Computed properties of In2GeSTe2 (I4mm)

The starting structure is that of InTe (Fm-3m), with 1/3 of the In replaced by Ge and 1/3 of the Te replaced by S in one ordered arrangement.

We optimised the atoms and lattice with plane-wave r2SCAN in our DFT code, keeping the symmetry. For comparison we relaxed it with PBEsol (our DFT code) and the machine-learned potential PET-OMAD-S.

Computing times, on virtual CPUs of a shared AMD EPYC server
Method | k-points | One run
r2SCAN (our DFT code) | 8×8×8 | 76 s on 1 CPU
r2SCAN (GPAW) | 8×8×8 | not given
PBEsol (our DFT code) | 8×8×8 | 45 s on 1 CPU
r2SCAN+SOC (our DFT code) | 8×8×8 | 59 s on 2 CPUs
HSE06 (our DFT code) | 8×8×8 | 49 s on 8 CPUs
HISS (our DFT code) | 8×8×8 | 47 s on 8 CPUs
PET-OMAD-S | n/a | under 1 s on 1 CPU
One run is the wall time to compute the 6-atom cell from scratch, at fixed geometry with those k-points, plus any analysis of its bands, orbitals and charges, which differs between methods.

The formation energy's elemental references include the S8 molecule. The density of states is a broadened average over interpolated bands, and can be 20% or more from the value at the Fermi level itself.

The crystal is tetragonal (I4mm). Its primitive cell in JSON:
{"lattice_angstrom": [[0.0, -4.2477, 0.0], [-4.2477, 0.0, 0.0], [2.1238, -2.1238, -8.9352]], "species": ["S", "Ge", "In", "In", "Te", "Te"], "fractional": [[0.8397, 0.1603, 0.3207], [0.9797, 0.0203, 0.0405], [0.3349, 0.6651, 0.3302], [0.6806, 0.3194, 0.6389], [0.1658, 0.8342, 0.6685], [0.4994, 0.5006, 0.0012]]}

Method | Formation energy (eV/atom) | Volume per atom (Å³) | Density of states at E_F (states/eV per atom)
r2SCAN | −0.273 | 26.87 | 0.44
PBEsol | −0.240 | 25.76 | 0.47
PET-OMAD-S | −0.265 | 25.51 | n/a

It has no band gap in r2SCAN, and the states at the Fermi level are mainly In s and Te p. It has none in HSE06 or HISS either.

At 0 K, PBEsol finds no imaginary vibration at the zone centre, though PET-OMAD-S finds a vibration that is very soft or unstable.